Relaxed structures from a DFT study of Sb on Al's site in AlN (P63mc)

They can include metastable forms and reference structures, such as a clean host or a free molecule. Learned potentials proposed many of the starting structures, and made any amorphous part.

A periodic cell (Al77N78Sb, charge -4), relaxed in r2SCAN:
156
Lattice="10.8748 2.6908 4.9791 6.2141 5.3816 -9.9581 -1.5535 8.0724 9.9581" pbc="T T T"
Al 7.795 6.272 -7.426
N 6.166 7.202 -7.171
N 7.867 6.233 -5.473
N 10.922 6.27 -5.541
Al 6.198 7.189 -5.204
Al 4.63 4.45 -4.955
Al 9.361 7.181 -4.976
Al 12.48 7.191 -4.996
N 6.198 7.188 -3.165
N 4.664 4.461 -3.067
N 7.759 4.461 -3.078
N 9.341 7.198 -3.077
N 12.436 7.183 -3.088
N 15.531 7.157 -3.051
N 10.86 9.892 -3.073
N 13.968 9.86 -3.077
N 7.779 9.902 -3.05
Al 7.744 6.294 -2.592
Al 3.097 3.572 -2.502
Al 6.205 3.568 -2.494
Al 4.664 6.282 -2.548
Al 10.882 6.284 -2.52
Al 13.987 6.263 -2.526
Al 6.211 8.965 -2.544
Al 9.317 8.991 -2.489
Al 12.415 8.983 -2.507
Al 15.489 8.944 -2.395
N 7.755 6.29 -0.687
N 3.123 3.593 -0.607
N 6.214 3.576 -0.607
N 4.685 6.273 -0.623
N 10.878 6.279 -0.632
N 13.974 6.255 -0.645
N 6.22 8.964 -0.617
N 9.321 8.976 -0.606
N 12.391 8.984 -0.614
N 4.673 11.656 -0.609
N 10.867 11.666 -0.569
N 13.97 11.66 -0.577
N 15.403 8.901 -0.472
N 7.768 11.635 -0.545
Al 7.752 4.51 -0.074
Al 9.302 7.174 -0.078
Al 12.445 7.181 -0.06
Al 3.022 1.802 0.045
Al 4.66 4.479 -0.012
Al 10.87 4.486 -0.042
Al 3.146 7.174 -0.01
Al 6.223 7.175 -0.036
Al 4.679 9.885 -0.02
Al 7.768 9.859 0.005
Al 10.857 9.863 0.015
Al 13.93 9.861 0.046
Al 6.172 12.64 0.041
Al 9.298 12.576 0.019
Al 12.421 12.565 0.02
N 7.735 4.529 1.784
N 10.867 4.486 1.834
N 9.274 7.171 1.781
N 12.484 7.175 1.793
N 1.57 4.506 1.937
N 4.676 4.486 1.897
N 3.138 7.182 1.892
N 6.21 7.182 1.875
N 7.793 9.833 1.908
N 10.876 9.844 1.916
N 4.676 9.871 1.889
N 13.942 9.869 1.935
N 9.344 12.547 1.927
N 12.429 12.567 1.917
N 15.509 12.563 1.921
N 3.192 1.793 1.977
N 6.26 12.499 1.971
Al 9.274 3.569 2.381
Al 7.775 6.275 2.447
Al 10.876 6.323 2.376
Al 3.118 3.587 2.507
Al 6.26 3.6 2.516
Al 1.58 6.289 2.472
Al 4.675 6.274 2.484
Al 9.342 8.905 2.521
Al 12.409 8.908 2.544
Al 3.131 8.967 2.469
Al 6.225 8.969 2.481
Al 7.796 11.624 2.508
Al 10.89 11.642 2.503
Al 4.673 11.668 2.5
Al 13.973 11.658 2.511
Al 9.377 14.351 2.518
Al 12.484 14.388 2.541
N 8.836 3.311 4.068
N 10.881 6.826 4.062
N 3.087 3.607 4.413
N 6.136 3.614 4.412
N 1.583 6.313 4.368
N 4.654 6.297 4.39
N 7.758 6.28 4.354
N 3.118 8.97 4.359
N 6.199 8.968 4.387
N 9.267 9.001 4.415
N 12.488 8.999 4.431
N 7.781 11.647 4.41
N 10.879 11.624 4.399
N 4.653 11.653 4.406
N 14.007 11.658 4.403
N 12.439 14.273 4.431
N -0.006 3.738 4.504
Al 9.355 7.138 4.95
Al 1.56 9.866 4.92
Al 1.559 4.536 5.016
Al 4.632 4.505 4.989
Al 7.793 4.467 4.952
Al 12.396 7.114 4.988
Al 3.109 7.198 4.991
Al 6.225 7.168 4.971
Al 10.88 9.814 4.962
Al 4.65 9.862 4.983
Al 7.751 9.867 4.982
Al 6.226 12.543 4.983
Al 9.337 12.546 4.973
Al 12.435 12.517 4.982
Al 14.022 15.309 4.982
Sb 11.051 4.389 5.461
N -0.01 7.128 6.778
N 1.587 9.892 6.776
N 3.098 7.192 6.896
N 6.215 7.166 6.876
N 9.317 7.174 6.875
N 4.646 9.847 6.877
N 7.746 9.863 6.877
N 10.877 9.854 6.87
N 12.431 12.526 6.879
N 9.324 12.551 6.871
Al 0.027 8.951 7.326
Al 9.311 8.959 7.429
Al 10.874 11.643 7.446
Al 7.762 11.657 7.447
Al 1.524 6.317 7.518
Al 4.651 6.293 7.488
Al 7.782 6.263 7.471
Al 3.064 8.985 7.515
Al 6.198 8.959 7.464
Al 10.879 6.33 7.562
N 0.355 8.774 9.055
N 9.305 8.976 9.31
N 10.87 11.649 9.336
N 7.761 11.665 9.331
N 3.138 8.991 9.411
N 6.208 8.963 9.35
Al 10.868 9.841 9.899
Al 7.767 9.86 9.904
Al 9.295 7.211 9.989
Al 4.672 9.871 9.984
N 7.797 9.825 11.756
N 4.711 9.874 11.883
Al 9.326 8.985 12.435

A periodic cell (Al77N78Sb, charge -3, atomic moments summing to 0.5 μB), relaxed in r2SCAN:
156
Lattice="10.8748 2.6908 4.9791 6.2141 5.3816 -9.9581 -1.5535 8.0724 9.9581" pbc="T T T"
Al 7.825 6.279 -7.355
N 6.206 7.181 -7.167
N 4.536 6.214 -5.451
N 10.919 6.266 -5.536
N 7.881 6.223 -5.439
Al 6.205 7.181 -5.185
Al 12.47 7.186 -4.985
Al 4.637 4.455 -4.949
Al 9.37 7.18 -4.947
N 6.204 7.181 -3.152
N 4.663 4.46 -3.062
N 7.764 4.456 -3.06
N 9.347 7.194 -3.055
N 12.439 7.182 -3.077
N 15.536 7.174 -3.063
N 10.868 9.889 -3.063
N 13.98 9.861 -3.071
N 7.783 9.89 -3.042
Al 7.749 6.291 -2.571
Al 3.099 3.575 -2.489
Al 6.206 3.569 -2.482
Al 4.668 6.28 -2.537
Al 10.888 6.28 -2.5
Al 13.992 6.272 -2.51
Al 6.211 8.959 -2.535
Al 9.324 8.986 -2.476
Al 12.425 8.981 -2.495
Al 15.507 8.952 -2.393
N 7.757 6.29 -0.664
N 3.129 3.593 -0.599
N 6.213 3.576 -0.597
N 4.676 6.272 -0.614
N 10.879 6.274 -0.61
N 13.977 6.257 -0.623
N 6.215 8.966 -0.61
N 9.322 8.974 -0.591
N 12.396 8.979 -0.599
N 7.779 11.634 -0.557
N 4.666 11.66 -0.594
N 10.87 11.665 -0.568
N 13.974 11.66 -0.572
Al 7.753 4.506 -0.06
Al 9.305 7.172 -0.058
Al 1.529 4.4 0.039
Al 4.664 4.48 -0.004
Al 10.871 4.479 -0.027
Al 3.124 7.157 -0.007
Al 6.217 7.174 -0.028
Al 12.442 7.179 -0.037
Al 4.668 9.875 -0.014
Al 7.766 9.855 0.001
Al 10.862 9.865 0.016
Al 13.937 9.862 0.048
Al 6.208 12.58 0.012
Al 9.309 12.575 0.02
Al 12.424 12.564 0.021
Al 3.047 1.809 0.054
N 7.736 4.527 1.802
N 9.284 7.18 1.813
N 12.46 7.174 1.832
N 4.673 4.486 1.904
N 10.864 4.473 1.851
N 3.13 7.186 1.895
N 6.209 7.184 1.882
N 10.874 9.849 1.917
N 4.672 9.88 1.894
N 7.775 9.854 1.905
N 13.949 9.869 1.939
N 6.244 12.551 1.937
N 9.338 12.551 1.927
N 12.425 12.561 1.918
N 15.51 12.561 1.933
N 3.181 1.791 1.982
N 1.579 4.522 1.962
Al 9.268 3.564 2.402
Al 10.866 6.298 2.389
Al 3.12 3.591 2.522
Al 6.252 3.6 2.518
Al 1.579 6.298 2.496
Al 4.669 6.276 2.489
Al 7.77 6.276 2.459
Al 9.323 8.935 2.499
Al 12.42 8.927 2.531
Al 3.127 8.972 2.477
Al 6.216 8.97 2.485
Al 7.783 11.646 2.502
Al 10.885 11.645 2.506
Al 4.671 11.681 2.495
Al 13.971 11.658 2.516
Al 9.374 14.351 2.525
Al 12.471 14.375 2.533
N 8.874 3.338 4.108
N 10.86 6.595 4.156
N 3.09 3.599 4.426
N 6.133 3.606 4.415
N 1.58 6.313 4.391
N 4.652 6.295 4.395
N 7.753 6.276 4.367
N 3.119 8.975 4.371
N 6.206 8.967 4.389
N 9.291 8.977 4.399
N 12.456 8.957 4.424
N 7.78 11.641 4.403
N 10.875 11.622 4.402
N 13.992 11.647 4.409
N 4.661 11.659 4.402
N 12.427 14.272 4.424
N -0.005 3.727 4.518
Al 1.558 9.863 4.943
Al 1.562 4.53 5.025
Al 4.633 4.503 4.998
Al 7.769 4.46 4.959
Al 9.328 7.148 4.961
Al 3.112 7.2 4.997
Al 6.219 7.167 4.977
Al 10.88 9.82 4.975
Al 4.657 9.866 4.983
Al 7.763 9.858 4.979
Al 6.232 12.532 5.009
Al 9.334 12.544 4.981
Al 12.428 12.517 4.991
Al 13.985 15.284 4.972
Sb 11.087 4.528 5.412
N -0.004 7.134 6.813
N 1.574 9.88 6.812
N 3.106 7.191 6.901
N 6.22 7.167 6.881
N 9.331 7.168 6.883
N 4.653 9.851 6.879
N 7.76 9.858 6.876
N 10.878 9.858 6.879
N 12.431 12.536 6.887
N 9.324 12.55 6.88
Al 0.016 8.948 7.367
Al 9.32 8.957 7.448
Al 1.541 6.301 7.504
Al 4.659 6.291 7.491
Al 7.785 6.266 7.478
Al 3.08 8.985 7.51
Al 6.206 8.96 7.466
Al 10.876 11.647 7.46
Al 7.767 11.651 7.46
Al 10.899 6.328 7.589
N 0.278 8.803 9.137
N 9.309 8.975 9.331
N 7.763 11.66 9.345
N 3.129 8.989 9.409
N 6.209 8.963 9.355
N 10.873 11.649 9.351
Al 10.87 9.846 9.924
Al 7.766 9.858 9.919
Al 9.296 7.208 10.001
Al 4.671 9.869 9.984
N 7.789 9.823 11.775
N 4.703 9.873 11.883
Al 9.321 8.981 12.445

A periodic cell (Al77N78Sb, charge -1, atomic moments summing to 0.5 μB), relaxed in r2SCAN:
156
Lattice="10.8748 2.6908 4.9791 6.2141 5.3816 -9.9581 -1.5535 8.0724 9.9581" pbc="T T T"
Al 7.82 6.27 -7.315
N 6.218 7.18 -7.233
N 10.899 6.275 -5.563
N 4.544 6.222 -5.454
N 7.874 6.22 -5.434
Al 6.205 7.178 -5.18
Al 12.443 7.181 -4.992
Al 4.64 4.458 -4.95
Al 9.363 7.182 -4.94
N 6.204 7.179 -3.155
N 4.66 4.462 -3.064
N 7.764 4.458 -3.057
N 9.344 7.19 -3.055
N 12.434 7.181 -3.089
N 15.535 7.196 -3.085
N 7.786 9.879 -3.054
N 10.88 9.878 -3.088
N 13.994 9.861 -3.089
Al 7.748 6.289 -2.559
Al 3.097 3.582 -2.502
Al 6.207 3.571 -2.488
Al 4.665 6.285 -2.543
Al 10.884 6.279 -2.496
Al 13.987 6.282 -2.507
Al 6.209 8.958 -2.543
Al 9.332 8.981 -2.486
Al 12.43 8.978 -2.5
Al 15.502 8.956 -2.37
N 3.108 3.59 -0.608
N 6.204 3.582 -0.598
N 4.661 6.281 -0.623
N 7.75 6.288 -0.647
N 10.875 6.278 -0.602
N 13.976 6.264 -0.615
N 6.206 8.968 -0.621
N 9.318 8.976 -0.598
N 12.401 8.979 -0.603
N 7.78 11.642 -0.589
N 4.658 11.668 -0.596
N 10.87 11.665 -0.595
N 13.977 11.661 -0.59
Al 9.3 7.175 -0.055
Al 3.098 1.803 0.015
Al 1.549 4.465 0.013
Al 4.654 4.492 -0.02
Al 7.751 4.502 -0.048
Al 10.872 4.481 -0.036
Al 3.112 7.17 -0.018
Al 6.206 7.178 -0.03
Al 12.436 7.182 -0.035
Al 4.66 9.87 -0.02
Al 7.758 9.853 -0.019
Al 10.861 9.869 -0.004
Al 13.937 9.87 0.038
Al 6.228 12.527 -0.012
Al 9.318 12.564 -0.002
N 7.739 4.507 1.836
N 9.287 7.189 1.833
N 3.122 1.783 1.928
N 1.546 4.501 1.925
N 4.648 4.484 1.886
N 10.869 4.481 1.857
N 3.111 7.185 1.884
N 6.203 7.184 1.878
N 12.441 7.183 1.852
N 4.661 9.887 1.885
N 7.757 9.873 1.884
N 10.866 9.862 1.896
N 13.951 9.878 1.927
N 6.218 12.588 1.897
N 9.322 12.557 1.9
N 12.414 12.56 1.894
N 15.506 12.567 1.927
Al 9.284 3.576 2.404
Al 10.857 6.303 2.371
Al 3.098 3.586 2.497
Al 6.213 3.596 2.477
Al 1.563 6.293 2.484
Al 4.656 6.278 2.47
Al 7.758 6.281 2.456
Al 3.113 8.977 2.467
Al 6.206 8.975 2.47
Al 9.308 8.966 2.469
Al 12.416 8.958 2.501
Al 4.659 11.685 2.484
Al 7.765 11.663 2.484
Al 10.871 11.655 2.487
Al 13.963 11.666 2.501
Al 9.339 14.351 2.499
Al 12.435 14.357 2.487
N 9.116 3.48 4.216
N 10.838 6.471 4.214
N 3.095 3.59 4.399
N 6.177 3.595 4.38
N 1.573 6.3 4.38
N 4.657 6.284 4.374
N 7.756 6.279 4.365
N 3.115 8.974 4.365
N 6.207 8.968 4.373
N 9.304 8.985 4.372
N 12.432 8.964 4.398
N 7.771 11.648 4.383
N 10.87 11.649 4.385
N 4.659 11.667 4.388
N 13.978 11.66 4.394
N 12.423 14.322 4.386
N -0.008 3.718 4.519
Al 1.555 9.862 4.941
Al 1.569 4.521 5.019
Al 4.646 4.492 4.972
Al 7.753 4.472 4.954
Al 3.114 7.191 4.972
Al 6.21 7.174 4.965
Al 9.292 7.2 4.953
Al 4.658 9.87 4.966
Al 7.759 9.864 4.964
Al 10.873 9.856 4.966
Al 6.226 12.525 5.017
Al 12.421 12.546 4.973
Al 9.32 12.554 4.97
Al 13.965 15.257 4.96
Sb 11.049 4.578 5.183
N -0.004 7.143 6.824
N 1.566 9.873 6.828
N 3.107 7.183 6.875
N 6.223 7.17 6.867
N 9.342 7.159 6.863
N 4.658 9.856 6.864
N 7.765 9.86 6.862
N 10.873 9.864 6.867
N 9.32 12.556 6.87
N 12.425 12.557 6.869
Al 0.014 8.946 7.355
Al 9.319 8.962 7.447
Al 1.551 6.286 7.47
Al 4.662 6.285 7.463
Al 7.781 6.269 7.464
Al 3.099 8.976 7.47
Al 6.211 8.964 7.453
Al 7.769 11.653 7.463
Al 10.874 11.657 7.452
Al 10.887 6.331 7.618
N 0.163 8.844 9.196
N 6.205 8.966 9.348
N 9.305 8.976 9.337
N 10.872 11.65 9.348
N 3.113 8.978 9.372
N 7.759 11.662 9.353
Al 10.871 9.848 9.919
Al 7.759 9.864 9.924
Al 6.208 7.178 9.953
Al 9.29 7.208 9.999
Al 4.661 9.869 9.954
N 7.768 9.843 11.803
N 4.669 9.87 11.853
Al 9.314 8.978 12.44

A periodic cell (Al77N78Sb, charge +1, atomic moments summing to 0.7 μB), relaxed in r2SCAN:
156
Lattice="10.8748 2.6908 4.9791 6.2141 5.3816 -9.9581 -1.5535 8.0724 9.9581" pbc="T T T"
Al 7.814 6.254 -7.374
N 10.87 6.277 -5.554
N 4.642 6.271 -5.509
N 7.782 6.271 -5.505
Al 6.212 7.179 -4.961
Al 12.418 7.172 -4.968
Al 4.661 4.476 -4.947
Al 7.77 4.477 -4.942
Al 9.331 7.179 -4.942
N 4.663 4.482 -3.055
N 7.767 4.481 -3.05
N 6.212 7.179 -3.065
N 9.326 7.178 -3.051
N 12.428 7.177 -3.066
N 15.537 7.186 -3.072
N 7.774 9.865 -3.059
N 10.874 9.868 -3.072
N 13.988 9.863 -3.074
Al 3.111 3.589 -2.488
Al 6.214 3.582 -2.474
Al 4.662 6.281 -2.478
Al 7.764 6.282 -2.482
Al 10.876 6.279 -2.47
Al 13.979 6.277 -2.48
Al 6.216 8.971 -2.478
Al 9.325 8.972 -2.472
Al 12.42 8.971 -2.478
Al 15.488 8.945 -2.399
N 3.1 3.584 -0.581
N 6.211 3.584 -0.58
N 4.661 6.28 -0.579
N 7.763 6.283 -0.586
N 10.88 6.276 -0.565
N 13.989 6.281 -0.587
N 6.215 8.972 -0.578
N 9.328 8.968 -0.579
N 12.43 8.975 -0.583
N 7.792 11.64 -0.582
N 4.665 11.674 -0.58
N 10.882 11.656 -0.581
N 13.986 11.66 -0.576
Al 3.185 1.798 0.015
Al 1.592 4.545 0.014
Al 4.665 4.489 0.007
Al 7.758 4.492 -0.009
Al 10.879 4.483 0.009
Al 3.119 7.192 0.011
Al 6.213 7.179 0.009
Al 9.314 7.179 -0.008
Al 12.441 7.183 -0.004
Al 4.665 9.867 0.011
Al 7.776 9.854 0.009
Al 10.875 9.865 0.011
Al 13.971 9.873 0.033
Al 6.252 12.496 0.016
Al 9.336 12.552 0.01
Al 12.429 12.555 0.01
N 3.102 1.79 1.909
N 1.546 4.483 1.907
N 4.65 4.485 1.905
N 7.747 4.493 1.887
N 10.878 4.483 1.939
N 3.109 7.179 1.908
N 6.211 7.179 1.91
N 9.306 7.187 1.888
N 12.447 7.19 1.891
N 4.664 9.877 1.909
N 7.765 9.872 1.907
N 10.876 9.867 1.911
N 13.982 9.876 1.923
N 6.216 12.569 1.91
N 9.322 12.558 1.91
N 12.427 12.553 1.909
N 15.531 12.561 1.924
N -0.001 1.797 2.155
Al 9.281 3.567 2.41
Al 10.877 6.323 2.411
Al 3.105 3.588 2.507
Al 6.201 3.587 2.491
Al 1.56 6.288 2.499
Al 4.659 6.281 2.497
Al 7.762 6.283 2.483
Al 3.113 8.973 2.495
Al 6.215 8.973 2.497
Al 9.318 8.98 2.492
Al 12.432 8.982 2.501
Al 4.663 11.663 2.508
Al 7.774 11.659 2.506
Al 10.874 11.66 2.503
Al 13.98 11.666 2.511
Al 9.328 14.346 2.507
Al 12.423 14.341 2.498
N 9.165 3.502 4.311
N 10.873 6.454 4.312
N -0.002 3.611 4.448
N 3.095 3.584 4.403
N 6.179 3.583 4.393
N 1.561 6.277 4.394
N 4.659 6.28 4.396
N 7.77 6.277 4.392
N 3.114 8.971 4.391
N 6.215 8.971 4.398
N 9.309 8.998 4.395
N 12.439 9 4.4
N 4.662 11.666 4.405
N 7.763 11.668 4.403
N 10.868 11.661 4.402
N 13.984 11.673 4.407
N 12.408 14.329 4.399
Al 1.56 4.494 5.01
Al 4.64 4.489 4.989
Al 7.692 4.491 4.989
Sb 10.879 4.481 4.995
Al 3.109 7.18 4.986
Al 6.206 7.18 4.986
Al 9.279 7.234 4.988
Al 1.568 9.87 4.97
Al 4.663 9.867 4.987
Al 7.758 9.881 4.99
Al 10.872 9.876 4.99
Al 12.419 12.543 4.995
Al 9.318 12.558 4.997
Al 13.952 15.186 4.993
N 0.006 7.154 6.866
N 3.112 7.176 6.886
N 6.22 7.173 6.885
N 9.327 7.171 6.881
N 1.575 9.875 6.866
N 4.669 9.866 6.884
N 7.77 9.868 6.891
N 10.876 9.867 6.891
N 9.321 12.558 6.9
N 12.428 12.558 6.894
Al 0.044 8.946 7.39
Al 1.565 6.273 7.477
Al 4.665 6.278 7.479
Al 7.767 6.28 7.486
Al 3.122 8.968 7.471
Al 6.217 8.968 7.475
Al 9.321 8.974 7.476
Al 7.767 11.66 7.488
Al 10.876 11.661 7.482
Al 10.874 6.335 7.559
N 0.165 8.88 9.288
N 3.144 8.964 9.373
N 6.223 8.964 9.373
N 9.323 8.965 9.37
N 7.772 11.66 9.393
N 10.878 11.659 9.389
Al 9.312 7.183 9.991
Al 4.683 9.867 9.969
Al 7.772 9.855 9.953
Al 10.879 9.853 9.951
N 7.767 9.847 11.849
N 4.661 9.865 11.869
Al 9.324 8.969 12.451

A periodic cell (Al31N32Sb, charge -2), relaxed in r2SCAN:
64
Lattice="7.7677 2.6908 -4.9791 -1.5535 8.0724 -4.9791 7.7677 2.6908 4.9791" pbc="T T T"
N 4.658 9.896 -8.057
N 7.781 9.899 -8.047
Al 6.209 9.001 -7.468
Al 3.105 8.987 -7.446
N 7.717 6.523 -5.772
N 4.645 6.278 -5.557
N 3.098 8.967 -5.555
N 6.202 8.998 -5.581
N 9.344 8.917 -5.541
N 10.876 11.568 -5.529
Al 3.1 7.19 -4.956
Al 6.191 7.2 -5.005
Al 4.638 9.843 -4.97
Al 7.796 9.802 -4.952
Al 10.864 9.823 -4.953
Al 12.388 12.577 -5.004
Al 9.305 7.089 -4.934
Sb 8.054 4.649 -4.717
N 1.575 4.507 -3.076
N 4.683 4.484 -3.087
N 6.253 7.149 -3.084
N 3.118 7.172 -3.061
N 12.373 7.231 -3.122
N 4.692 9.796 -3.122
N 7.775 9.812 -3.084
N 10.868 9.883 -3.054
N 13.921 9.914 -3.097
N 10.93 4.475 -3.011
N 9.337 7.21 -3.007
Al 3.116 3.597 -2.496
Al 1.566 6.27 -2.452
Al 4.678 6.27 -2.5
Al 6.223 8.959 -2.49
Al 9.334 8.984 -2.451
Al 12.415 8.98 -2.477
Al 6.204 3.587 -2.401
Al 10.897 6.282 -2.437
Al 3.156 8.973 -2.434
Al 9.404 3.585 -2.32
Al 7.809 6.329 -2.335
N 7.798 4.486 -2.243
N 13.538 6.032 -0.865
N 1.725 0.758 -0.771
N 3.115 3.598 -0.619
N 4.66 6.279 -0.608
N 10.789 6.277 -0.554
N 6.198 8.992 -0.591
N 9.336 8.976 -0.562
N 6.109 3.536 -0.495
N 7.736 6.402 -0.455
N 9.43 3.51 -0.442
Al 7.762 4.477 -0.206
Al 3.061 1.82 0.037
Al 4.622 4.494 0.002
Al 10.931 4.484 0.025
Al 12.41 7.137 -0.028
Al 6.161 7.221 0.019
Al 9.314 7.209 0.042
Al 7.772 9.85 -0.01
N 7.744 4.48 1.823
N 10.903 4.507 1.899
Al 6.163 3.56 2.393
Al 9.314 3.575 2.361
Al 7.738 6.293 2.356

A periodic cell (Al77N78Sb, charge -2), relaxed in r2SCAN:
156
Lattice="10.8748 2.6908 4.9791 6.2141 5.3816 -9.9581 -1.5535 8.0724 9.9581" pbc="T T T"
Al 7.848 6.283 -7.308
N 6.236 7.184 -7.234
N 4.553 6.224 -5.47
N 10.91 6.267 -5.538
N 7.878 6.224 -5.425
Al 6.209 7.178 -5.179
Al 4.645 4.463 -4.954
Al 12.46 7.182 -4.983
Al 9.372 7.182 -4.931
N 6.208 7.178 -3.15
N 4.666 4.464 -3.069
N 7.768 4.455 -3.052
N 12.441 7.181 -3.075
N 15.541 7.189 -3.079
N 10.874 9.887 -3.062
N 13.992 9.863 -3.082
N 9.351 7.192 -3.044
N 7.787 9.883 -3.041
Al 7.753 6.289 -2.56
Al 3.105 3.583 -2.492
Al 6.208 3.572 -2.48
Al 4.672 6.281 -2.534
Al 10.891 6.278 -2.488
Al 13.995 6.279 -2.504
Al 6.213 8.956 -2.533
Al 9.331 8.983 -2.472
Al 12.433 8.98 -2.495
Al 15.52 8.963 -2.403
N 7.758 6.291 -0.652
N 3.143 3.604 -0.609
N 6.216 3.578 -0.596
N 4.676 6.278 -0.613
N 10.88 6.273 -0.594
N 13.981 6.262 -0.612
N 6.213 8.968 -0.61
N 9.325 8.975 -0.585
N 12.405 8.98 -0.597
N 7.787 11.636 -0.571
N 4.659 11.661 -0.589
N 10.873 11.668 -0.573
N 13.979 11.661 -0.58
Al 7.756 4.504 -0.052
Al 1.555 4.415 0.047
Al 4.673 4.489 -0.004
Al 10.871 4.477 -0.014
Al 3.121 7.156 -0.005
Al 6.216 7.178 -0.024
Al 9.306 7.174 -0.049
Al 12.441 7.181 -0.027
Al 4.662 9.868 -0.013
Al 7.766 9.853 -0.005
Al 10.868 9.869 0.012
Al 13.947 9.865 0.041
Al 6.225 12.529 -0.005
Al 9.318 12.576 0.016
Al 12.427 12.562 0.014
Al 3.066 1.826 0.053
N 7.736 4.524 1.814
N 9.288 7.19 1.832
N 4.667 4.487 1.902
N 10.861 4.473 1.875
N 3.127 7.189 1.897
N 6.208 7.187 1.885
N 12.445 7.174 1.854
N 4.671 9.888 1.894
N 7.764 9.871 1.898
N 10.875 9.854 1.912
N 13.956 9.869 1.933
N 6.227 12.593 1.909
N 9.333 12.555 1.921
N 12.424 12.558 1.911
N 15.512 12.56 1.936
N 3.166 1.788 1.975
N 1.576 4.529 1.967
Al 9.259 3.556 2.419
Al 10.854 6.297 2.391
Al 3.118 3.594 2.524
Al 6.242 3.598 2.512
Al 1.578 6.307 2.505
Al 4.667 6.277 2.488
Al 7.764 6.277 2.461
Al 12.424 8.941 2.523
Al 3.124 8.977 2.481
Al 6.213 8.974 2.483
Al 9.315 8.959 2.484
Al 10.882 11.649 2.503
Al 4.667 11.689 2.487
Al 7.772 11.664 2.494
Al 13.969 11.658 2.514
Al 9.369 14.351 2.523
Al 12.459 14.366 2.523
N 8.889 3.34 4.136
N 10.838 6.528 4.207
N 3.086 3.595 4.426
N 6.125 3.599 4.409
N 1.577 6.311 4.401
N 4.651 6.293 4.393
N 7.751 6.272 4.37
N 12.447 8.949 4.418
N 3.117 8.978 4.377
N 6.208 8.968 4.386
N 9.297 8.981 4.387
N 7.773 11.647 4.394
N 10.869 11.622 4.4
N 13.986 11.644 4.408
N 4.666 11.665 4.393
N 12.409 14.262 4.415
N -0.006 3.716 4.524
Al 7.746 4.449 4.952
Al 1.564 4.527 5.03
Al 4.629 4.502 4.999
Al 3.114 7.201 4.996
Al 6.213 7.169 4.976
Al 9.293 7.183 4.956
Al 10.881 9.829 4.978
Al 1.556 9.864 4.955
Al 4.659 9.87 4.978
Al 7.762 9.864 4.975
Al 6.23 12.528 5.022
Al 9.33 12.545 4.984
Al 12.421 12.512 4.993
Al 13.948 15.253 4.958
Sb 11.163 4.648 5.26
N -0.001 7.138 6.832
N 1.562 9.873 6.837
N 3.111 7.192 6.899
N 6.227 7.17 6.879
N 9.352 7.153 6.87
N 4.657 9.856 6.875
N 7.768 9.855 6.873
N 10.88 9.862 6.881
N 12.431 12.543 6.891
N 9.325 12.552 6.883
Al 0.008 8.942 7.383
Al 1.553 6.291 7.49
Al 4.665 6.291 7.487
Al 7.789 6.265 7.472
Al 3.092 8.985 7.501
Al 6.209 8.963 7.463
Al 9.327 8.954 7.451
Al 7.773 11.65 7.469
Al 10.876 11.652 7.467
Al 10.915 6.34 7.621
N 0.21 8.813 9.2
N 9.312 8.97 9.336
N 3.116 8.99 9.401
N 6.207 8.964 9.354
N 7.766 11.658 9.354
N 10.872 11.65 9.362
Al 10.869 9.848 9.934
Al 7.765 9.856 9.923
Al 9.294 7.205 10.007
Al 4.668 9.87 9.978
N 7.785 9.821 11.783
N 4.694 9.872 11.877
Al 9.318 8.977 12.447

A periodic cell (Al31N32Sb, charge +2), relaxed in HSE06:
64
Lattice="7.7677 2.6908 -4.9791 -1.5535 8.0724 -4.9791 7.7677 2.6908 4.9791" pbc="T T T"
N 4.661 9.877 -8.055
N 7.767 9.873 -8.053
Al 6.212 8.975 -7.463
N 4.669 6.272 -5.563
N 7.765 6.353 -5.596
N 3.121 8.963 -5.569
N 6.216 8.979 -5.568
N 9.318 8.979 -5.569
N 10.864 11.657 -5.569
Al 4.59 4.504 -4.957
Sb 7.77 4.485 -4.987
Al 3.109 7.174 -4.974
Al 6.16 7.226 -4.957
Al 9.369 7.226 -4.96
Al 4.665 9.861 -4.972
Al 7.767 9.86 -4.969
Al 10.869 9.869 -4.974
Al 12.407 12.489 -4.959
N 1.56 4.492 -3.078
N 4.663 4.484 -3.071
N 10.868 4.481 -3.074
N 3.108 7.173 -3.08
N 6.216 7.173 -3.071
N 9.311 7.169 -3.076
N 12.411 7.179 -3.076
N 4.656 9.856 -3.077
N 7.768 9.854 -3.074
N 10.873 9.866 -3.076
N 13.97 9.879 -3.077
N 7.766 4.485 -3.004
Al 3.101 3.586 -2.483
Al 1.564 6.282 -2.487
Al 4.654 6.282 -2.479
Al 10.868 6.276 -2.484
Al 3.109 8.957 -2.487
Al 6.212 8.974 -2.484
Al 9.329 8.971 -2.487
Al 12.422 8.972 -2.489
Al 10.877 11.651 -2.488
Al 6.159 3.56 -2.428
Al 9.373 3.557 -2.427
Al 7.764 6.339 -2.429
N 1.621 0.856 -0.616
N 3.101 3.584 -0.582
N 6.212 3.592 -0.554
N 9.314 3.591 -0.554
N 13.917 6.242 -0.617
N 4.653 6.282 -0.586
N 7.762 6.277 -0.555
N 10.867 6.271 -0.589
N 6.214 8.976 -0.582
N 9.334 8.959 -0.59
Al 3.18 1.811 0.02
Al 4.651 4.502 0.008
Al 7.763 4.486 0.027
Al 10.88 4.487 0.01
Al 6.194 7.175 0.007
Al 9.328 7.173 0.006
Al 7.79 9.793 0.021
N 10.885 4.489 1.904
N 7.765 4.486 1.951
Al 6.182 3.573 2.412
Al 9.35 3.571 2.412
Al 7.764 6.313 2.412
